Relaxed structures: HgCd3Se2Te2

Biaxial strain was applied to HgCd3Se2Te2 in the (10-10) plane. Positive strain is tensile. The atoms and the rest of the lattice relaxed, so that the only stress is the imposed one.

HgCd3Se2Te2 (R3m), relaxed in HSE06 (VASP):
{"group": "R3m", "cell": {"a": 4.498, "c": 44.05}, "sites": [["Cd", "3a", 0, 0, 0.0025], ["Cd", "3a", 0, 0, 0.2475], ["Cd", "3a", 0, 0, 0.7475], ["Hg", "3a", 0, 0, 0.5023], ["Se", "3a", 0, 0, 0.063], ["Se", "3a", 0, 0, 0.5631], ["Te", "3a", 0, 0, 0.3121], ["Te", "3a", 0, 0, 0.8121]]}

HgCd3Se2Te2 (R3m), relaxed in SOGGA (VASP):
{"group": "R3m", "cell": {"a": 4.443, "c": 43.433}, "sites": [["Cd", "3a", 0, 0, 0.2528], ["Cd", "3a", 0, 0, 0.7526], ["Cd", "3a", 0, 0, 0.9974], ["Hg", "3a", 0, 0, 0.4975], ["Se", "3a", 0, 0, 0.4367], ["Se", "3a", 0, 0, 0.9369], ["Te", "3a", 0, 0, 0.1882], ["Te", "3a", 0, 0, 0.6879]]}

HgCd3Se2Te2 (R3m), -1% biaxial strain in the (10-10) plane, relaxed in HSE06 (VASP):
{"group": "Cm", "cell": {"a": 7.869, "b": 4.453, "c": 14.748, "beta": 99.71}, "sites": [["Cd", "2a", 0.2522, 0.5, 0.2582], ["Cd", "2a", 0.2525, 0, 0.7583], ["Cd", "2a", 0.4969, 0.5, 0.9928], ["Hg", "2a", 0.4957, 0, 0.4935], ["Se", "2a", 0.4377, 0, 0.31], ["Se", "2a", 0.4381, 0.5, 0.8104], ["Te", "2a", 0.1879, 0, 0.5635], ["Te", "2a", 0.1889, 0.5, 0.0634]]}

HgCd3Se2Te2 (R3m), -1% biaxial strain in the (10-10) plane, relaxed in PBEsol (Quantum ESPRESSO):
{"group": "Cm", "cell": {"a": 7.815, "b": 4.418, "c": 14.613, "beta": 99.69}, "sites": [["Cd", "2a", 0.2524, 0.5, 0.2583], ["Cd", "2a", 0.253, 0, 0.7595], ["Cd", "2a", 0.4961, 0.5, 0.9925], ["Hg", "2a", 0.4955, 0, 0.4925], ["Se", "2a", 0.4377, 0, 0.3091], ["Se", "2a", 0.4383, 0.5, 0.8103], ["Te", "2a", 0.1884, 0.5, 0.0633], ["Te", "2a", 0.1886, 0, 0.5645]]}

HgCd3Se2Te2 (R3m), -1% biaxial strain in the (10-10) plane, relaxed in r2SCAN (VASP):
{"group": "Cm", "cell": {"a": 7.874, "b": 4.454, "c": 14.726, "beta": 99.68}, "sites": [["Cd", "2a", 0.2527, 0.5, 0.2583], ["Cd", "2a", 0.253, 0, 0.7589], ["Cd", "2a", 0.4963, 0.5, 0.9928], ["Hg", "2a", 0.4953, 0, 0.4932], ["Se", "2a", 0.4379, 0, 0.3092], ["Se", "2a", 0.4384, 0.5, 0.8103], ["Te", "2a", 0.1879, 0, 0.564], ["Te", "2a", 0.1884, 0.5, 0.0633]]}

HgCd3Se2Te2 (R3m), -1% biaxial strain in the (10-10) plane, relaxed in SOGGA (VASP):
{"group": "Cm", "cell": {"a": 7.781, "b": 4.398, "c": 14.538, "beta": 99.69}, "sites": [["Cd", "2a", 0.2523, 0.5, 0.2583], ["Cd", "2a", 0.2529, 0, 0.7592], ["Cd", "2a", 0.4964, 0.5, 0.9926], ["Hg", "2a", 0.4954, 0, 0.4932], ["Se", "2a", 0.4378, 0, 0.3092], ["Se", "2a", 0.4382, 0.5, 0.81], ["Te", "2a", 0.1882, 0, 0.5642], ["Te", "2a", 0.1887, 0.5, 0.0633]]}

HgCd3Se2Te2 (R3m), -2% biaxial strain in the (10-10) plane, relaxed in HSE06 (VASP):
{"group": "Cm", "cell": {"a": 7.948, "b": 4.408, "c": 14.584, "beta": 99.4}, "sites": [["Cd", "2a", 0.2525, 0.5, 0.2588], ["Cd", "2a", 0.2528, 0, 0.759], ["Cd", "2a", 0.4955, 0.5, 0.9933], ["Hg", "2a", 0.4936, 0, 0.4941], ["Se", "2a", 0.439, 0, 0.3093], ["Se", "2a", 0.4394, 0.5, 0.8097], ["Te", "2a", 0.1879, 0, 0.5631], ["Te", "2a", 0.1892, 0.5, 0.0629]]}

HgCd3Se2Te2 (R3m), -2% biaxial strain in the (10-10) plane, relaxed in PBEsol (Quantum ESPRESSO):
{"group": "Cm", "cell": {"a": 7.899, "b": 4.374, "c": 14.451, "beta": 99.37}, "sites": [["Cd", "2a", 0.2526, 0.5, 0.259], ["Cd", "2a", 0.2533, 0, 0.7603], ["Cd", "2a", 0.4948, 0.5, 0.9929], ["Hg", "2a", 0.4932, 0, 0.4931], ["Se", "2a", 0.4392, 0, 0.3083], ["Se", "2a", 0.4398, 0.5, 0.8094], ["Te", "2a", 0.1883, 0, 0.5642], ["Te", "2a", 0.1888, 0.5, 0.0628]]}

HgCd3Se2Te2 (R3m), -2% biaxial strain in the (10-10) plane, relaxed in r2SCAN (VASP):
{"group": "Cm", "cell": {"a": 7.958, "b": 4.409, "c": 14.561, "beta": 99.34}, "sites": [["Cd", "2a", 0.253, 0.5, 0.259], ["Cd", "2a", 0.2534, 0, 0.7596], ["Cd", "2a", 0.4951, 0.5, 0.9932], ["Hg", "2a", 0.4928, 0, 0.4938], ["Se", "2a", 0.4394, 0, 0.3084], ["Se", "2a", 0.4399, 0.5, 0.8095], ["Te", "2a", 0.1876, 0, 0.5636], ["Te", "2a", 0.1889, 0.5, 0.0628]]}

HgCd3Se2Te2 (R3m), -2% biaxial strain in the (10-10) plane, relaxed in SOGGA (VASP):
{"group": "Cm", "cell": {"a": 7.866, "b": 4.354, "c": 14.375, "beta": 99.34}, "sites": [["Cd", "2a", 0.2527, 0.5, 0.259], ["Cd", "2a", 0.2532, 0, 0.7601], ["Cd", "2a", 0.495, 0.5, 0.993], ["Hg", "2a", 0.493, 0, 0.4937], ["Se", "2a", 0.4394, 0, 0.3084], ["Se", "2a", 0.4398, 0.5, 0.8091], ["Te", "2a", 0.1879, 0, 0.5638], ["Te", "2a", 0.189, 0.5, 0.0628]]}

HgCd3Se2Te2 (R3m), -3% biaxial strain in the (10-10) plane, relaxed in HSE06 (VASP):
{"group": "Cm", "cell": {"a": 8.029, "b": 4.363, "c": 14.417, "beta": 99.09}, "sites": [["Cd", "2a", 0.2528, 0.5, 0.2595], ["Cd", "2a", 0.2531, 0, 0.7597], ["Cd", "2a", 0.4942, 0.5, 0.9937], ["Hg", "2a", 0.4913, 0, 0.4946], ["Se", "2a", 0.4405, 0, 0.3084], ["Se", "2a", 0.4408, 0.5, 0.8089], ["Te", "2a", 0.1877, 0, 0.5627], ["Te", "2a", 0.1896, 0.5, 0.0624]]}

HgCd3Se2Te2 (R3m), -3% biaxial strain in the (10-10) plane, relaxed in PBEsol (Quantum ESPRESSO):
{"group": "Cm", "cell": {"a": 7.987, "b": 4.329, "c": 14.282, "beta": 98.99}, "sites": [["Cd", "2a", 0.2541, 0.5, 0.2598], ["Cd", "2a", 0.2545, 0, 0.7613], ["Cd", "2a", 0.4935, 0.5, 0.9933], ["Hg", "2a", 0.4888, 0, 0.4936], ["Se", "2a", 0.4417, 0, 0.3073], ["Se", "2a", 0.442, 0.5, 0.8085], ["Te", "2a", 0.1863, 0, 0.5638], ["Te", "2a", 0.1892, 0.5, 0.0623]]}

HgCd3Se2Te2 (R3m), -3% biaxial strain in the (10-10) plane, relaxed in r2SCAN (VASP):
{"group": "Cm", "cell": {"a": 8.044, "b": 4.364, "c": 14.394, "beta": 99.0}, "sites": [["Cd", "2a", 0.2535, 0.5, 0.2598], ["Cd", "2a", 0.2537, 0, 0.7605], ["Cd", "2a", 0.4941, 0.5, 0.9937], ["Hg", "2a", 0.4899, 0, 0.4944], ["Se", "2a", 0.4411, 0, 0.3075], ["Se", "2a", 0.4413, 0.5, 0.8086], ["Te", "2a", 0.1869, 0, 0.5632], ["Te", "2a", 0.1895, 0.5, 0.0622]]}

HgCd3Se2Te2 (R3m), -3% biaxial strain in the (10-10) plane, relaxed in SOGGA (VASP):
{"group": "Cm", "cell": {"a": 7.953, "b": 4.309, "c": 14.21, "beta": 99.0}, "sites": [["Cd", "2a", 0.2535, 0.5, 0.2599], ["Cd", "2a", 0.2538, 0, 0.761], ["Cd", "2a", 0.4932, 0.5, 0.9935], ["Hg", "2a", 0.4901, 0, 0.4943], ["Se", "2a", 0.4415, 0, 0.3074], ["Se", "2a", 0.4416, 0.5, 0.8082], ["Te", "2a", 0.1872, 0, 0.5634], ["Te", "2a", 0.189, 0.5, 0.0623]]}

HgCd3Se2Te2 (R3m), -3% biaxial strain in the (10-10) plane, other dimensions held, relaxed in HSE06 (VASP):
{"group": "Cm", "cell": {"a": 7.791, "b": 4.363, "c": 14.478, "beta": 100.33}, "sites": [["Cd", "2a", 0.0042, 0, 0.0072], ["Cd", "2a", 0.248, 0.5, 0.2408], ["Cd", "2a", 0.2485, 0, 0.741], ["Hg", "2a", 0.0069, 0.5, 0.5066], ["Se", "2a", 0.0606, 0, 0.1906], ["Se", "2a", 0.0612, 0.5, 0.6911], ["Te", "2a", 0.3093, 0, 0.9365], ["Te", "2a", 0.3113, 0.5, 0.4362]]}

HgCd3Se2Te2 (R3m), -3% biaxial strain in the (10-10) plane, other dimensions held, relaxed in PBEsol (Quantum ESPRESSO):
{"group": "Cm", "cell": {"a": 7.73, "b": 4.329, "c": 14.348, "beta": 100.35}, "sites": [["Cd", "2a", 0.0046, 0, 0.0077], ["Cd", "2a", 0.2477, 0.5, 0.2393], ["Cd", "2a", 0.2486, 0, 0.7407], ["Hg", "2a", 0.0072, 0.5, 0.5078], ["Se", "2a", 0.0606, 0, 0.1908], ["Se", "2a", 0.0614, 0.5, 0.6922], ["Te", "2a", 0.3094, 0, 0.9364], ["Te", "2a", 0.3106, 0.5, 0.435]]}

HgCd3Se2Te2 (R3m), -3% biaxial strain in the (10-10) plane, other dimensions held, relaxed in r2SCAN (VASP):
{"group": "Cm", "cell": {"a": 7.792, "b": 4.364, "c": 14.459, "beta": 100.35}, "sites": [["Cd", "2a", 0.0045, 0, 0.0073], ["Cd", "2a", 0.2478, 0.5, 0.2401], ["Cd", "2a", 0.248, 0, 0.7407], ["Hg", "2a", 0.0075, 0.5, 0.507], ["Se", "2a", 0.0604, 0, 0.1907], ["Se", "2a", 0.0608, 0.5, 0.6919], ["Te", "2a", 0.3095, 0, 0.9366], ["Te", "2a", 0.3115, 0.5, 0.4357]]}

HgCd3Se2Te2 (R3m), -3% biaxial strain in the (10-10) plane, other dimensions held, relaxed in SOGGA (VASP):
{"group": "Cm", "cell": {"a": 7.694, "b": 4.309, "c": 14.274, "beta": 100.35}, "sites": [["Cd", "2a", 0.0048, 0, 0.0076], ["Cd", "2a", 0.2474, 0.5, 0.2396], ["Cd", "2a", 0.2482, 0, 0.7407], ["Hg", "2a", 0.0078, 0.5, 0.5072], ["Se", "2a", 0.0602, 0, 0.1911], ["Se", "2a", 0.0608, 0.5, 0.692], ["Te", "2a", 0.3095, 0, 0.9365], ["Te", "2a", 0.3114, 0.5, 0.4354]]}
